Relaxed structures: MgZn2

In MgZn2, every Mg atom was replaced by Li, Ca or Ta. Each began in the structure of MgZn2, and the atoms and the lattice relaxed within its symmetry.

LiZn2 (P63/mmc), relaxed in PBE (VASP):
{"group": "P6_3/mmc", "cell": {"a": 5.156, "c": 8.347}, "sites": [["Li", "4f", "1/3", "2/3", 0.0623], ["Zn", "2a", 0, 0, 0], ["Zn", "6h", 0.171, 0.342, 0.75]]}

CaZn2 (P63/mmc), relaxed in PBE (VASP):
{"group": "P6_3/mmc", "cell": {"a": 5.622, "c": 8.894}, "sites": [["Ca", "4f", "1/3", "2/3", 0.0587], ["Zn", "2a", 0, 0, 0], ["Zn", "6h", 0.1669, 0.3338, 0.75]]}

TaZn2 (P63/mmc), relaxed in PBE (VASP):
{"group": "P6_3/mmc", "cell": {"a": 5.062, "c": 8.108}, "sites": [["Ta", "4f", "1/3", "2/3", 0.0685], ["Zn", "2a", 0, 0, 0], ["Zn", "6h", 0.1727, 0.3453, 0.75]]}

LiZn2 (P63/mmc), held on the lattice of MgZn2, relaxed in PBE (VASP):
{"group": "P6_3/mmc", "cell": {"a": 5.242, "c": 8.452}, "sites": [["Li", "4f", "1/3", "2/3", 0.0621], ["Zn", "2a", 0, 0, 0], ["Zn", "6h", 0.1709, 0.3419, 0.75]]}
